Relaxed structures: ScAlN2

One point defect at a time was put into ScAlN2: N vacancy (site 1 of 6); Sc vacancy (site 3 of 3). The perfect cell has 36 atoms. Its lattice was held, and the atoms relaxed.

ScAlN2 (Cm), relaxed in r2SCAN (VASP):
{"group": "Cm", "cell": {"a": 13.222, "b": 3.053, "c": 6.103, "beta": 103.34}, "sites": [["Al", "2a", 0.3416, 0, 0.6712], ["Al", "2a", 0.4981, 0.5, 0.5025], ["Al", "2a", 0.4989, 0.5, 0.9959], ["N", "2a", 0.1598, 0, 0.0792], ["N", "2a", 0.1611, 0, 0.5813], ["N", "2a", 0.3407, 0.5, 0.9036], ["N", "2a", 0.3409, 0.5, 0.437], ["N", "2a", 0.4944, 0, 0.7469], ["N", "2a", 0.4989, 0, 0.25], ["Sc", "2a", 0.1637, 0.5, 0.8286], ["Sc", "2a", 0.1649, 0.5, 0.3361], ["Sc", "2a", 0.3368, 0, 0.1677]]}

A neutral N vacancy (site 1 of 6) in ScAlN2 (Cm), 36-atom cell, relaxed in r2SCAN (VASP):
35
Lattice="-1.3999 3.0532 5.9402 -5.2109 1.5266 -5.9311 -6.6108 -4.5798 0.0091" pbc="T T T"
Sc -7.616 0.002 -4.944
N -5.59 0.006 -4.418
Sc -10.096 -1.528 -3.922
N -7.931 -1.531 -3.288
Al -5.925 1.516 -2.964
Al -5.945 -1.496 -2.893
N -10.476 -0.002 -2.464
N -3.884 1.53 -2.477
Al -8.235 -3.13 -1.998
Al -8.252 0.075 -1.999
N -6.353 -3.019 -1.469
N -6.355 -0.023 -1.475
N -6.337 3.053 -1.51
Sc -10.881 -1.525 -1.015
Sc -4.182 0.006 -1.006
N -1.957 0.008 -0.578
N -8.569 1.516 -0.562
Al -6.615 -4.553 -0.011
Al -6.537 -1.527 0.012
Al -6.62 1.5 -0.007
N -4.593 -1.527 0.479
N -11.226 0 0.482
N -4.618 1.526 0.471
Sc -9.025 0.036 1.036
Sc -2.421 1.495 1.03
N -6.981 -3.032 1.477
N -6.984 -0.046 1.466
Sc -4.908 0.004 2
Sc -4.906 3.048 1.989
N -9.315 -1.53 2.606
N -2.71 0.009 2.603
Al -7.328 -1.545 2.943
N -5.299 1.527 3.46
Al -3.035 1.529 3.988
Sc -5.592 -0.004 4.932

A neutral N vacancy (site 1 of 6) in ScAlN2 (Cm), 36-atom cell, relaxed in PBEsol (VASP):
35
Lattice="-1.3945 3.0437 5.9159 -5.1905 1.5218 -5.9067 -6.585 -4.5655 0.0092" pbc="T T T"
Sc -7.592 0.001 -4.925
N -5.559 0.004 -4.403
Sc -10.057 -1.522 -3.91
N -7.904 -1.525 -3.294
Al -5.903 1.507 -2.95
Al -5.911 -1.499 -2.903
N -3.843 1.527 -2.459
N -10.417 -0.004 -2.447
Al -8.232 -3.111 -1.99
Al -8.242 0.064 -1.992
N -6.325 -3.017 -1.473
N -6.326 -0.019 -1.476
N -6.315 3.042 -1.502
Sc -10.845 -1.521 -1.01
Sc -4.168 0.006 -0.998
N -1.961 0.009 -0.564
N -8.547 1.509 -0.55
Al -6.591 -4.545 -0.003
Al -6.523 -1.523 0.006
Al -6.595 1.503 0.002
N -4.572 -1.522 0.478
N -11.168 -0.001 0.483
N -4.585 1.523 0.472
Sc -8.994 0.04 1.036
Sc -2.412 1.487 1.031
N -6.95 -3.026 1.473
N -6.953 -0.031 1.471
Sc -4.881 0.002 1.99
Sc -4.875 3.04 1.981
N -9.284 -1.525 2.582
N -2.704 0.008 2.578
Al -7.302 -1.53 2.941
N -5.248 1.521 3.452
Al -3.055 1.524 3.967
Sc -5.572 -0.005 4.915

A neutral Sc vacancy (site 3 of 3) in ScAlN2 (Cm), 36-atom cell, relaxed in r2SCAN (VASP):
35
Lattice="-1.3999 3.0532 5.9402 -5.2109 1.5266 -5.9311 -6.6108 -4.5798 0.0091" pbc="T T T"
Sc -7.585 -0.08 -4.913
Sc -10.081 -1.564 -3.948
N -7.94 -1.5 -3.228
Al -5.953 1.531 -2.874
N -10.408 0.003 -2.453
N -3.954 1.527 -2.491
Al -8.2 -3.077 -2.038
Al -8.276 0.025 -1.844
N -6.312 3.037 -1.502
N -6.342 0.047 -1.412
Sc -10.78 -1.491 -0.971
Sc -4.207 -0.007 -1.01
N -8.535 -1.576 -0.663
N -8.572 1.604 -0.637
N -1.95 -0.003 -0.54
Al -6.688 -1.405 0.063
Al -6.7 1.466 0.066
N -11.414 0 0.443
N -4.594 -1.53 0.486
N -4.569 1.532 0.493
Sc -2.37 1.604 0.983
N -6.983 -2.919 1.525
N -6.944 -0.001 1.496
N -6.992 2.943 1.543
Sc -4.833 0.002 2.024
Sc -4.866 3.085 1.982
N -2.68 0.01 2.575
N -9.382 -1.594 2.69
Al -7.395 -1.455 2.869
Al -7.355 1.414 2.916
N -5.324 1.517 3.459
Al -3.017 1.525 3.989
N -7.698 -0.059 4.352
Sc -5.564 -0.029 4.969
Al -8.019 -1.53 5.774

A neutral Sc vacancy (site 3 of 3) in ScAlN2 (Cm), 36-atom cell, relaxed in PBEsol (VASP):
35
Lattice="-1.3945 3.0437 5.9159 -5.1905 1.5218 -5.9067 -6.585 -4.5655 0.0092" pbc="T T T"
Sc -7.561 -0.083 -4.898
Sc -10.018 -1.559 -3.928
N -7.917 -1.48 -3.232
Al -5.911 1.53 -2.909
N -10.425 0.002 -2.457
N -3.888 1.521 -2.473
Al -8.204 -3.064 -2.029
Al -8.242 0.022 -1.847
N -6.284 3.021 -1.495
N -6.302 0.035 -1.433
Sc -10.743 -1.485 -0.965
Sc -4.183 -0.007 -1.004
N -8.523 -1.562 -0.641
N -8.547 1.593 -0.633
N -1.966 -0.002 -0.534
Al -6.649 -1.44 0.031
Al -6.659 1.469 0.047
N -11.339 0 0.45
N -4.569 -1.529 0.486
N -4.553 1.528 0.491
Sc -2.37 1.605 0.98
N -6.949 -2.981 1.51
N -6.92 -0.004 1.485
N -6.955 2.987 1.526
Sc -4.824 0 2.009
Sc -4.828 3.074 1.976
N -2.692 0.005 2.553
N -9.332 -1.589 2.669
Al -7.344 -1.466 2.887
Al -7.331 1.435 2.922
N -5.293 1.515 3.442
Al -3.02 1.521 3.968
N -7.683 -0.02 4.376
Sc -5.543 -0.03 4.949
Al -8.006 -1.516 5.835
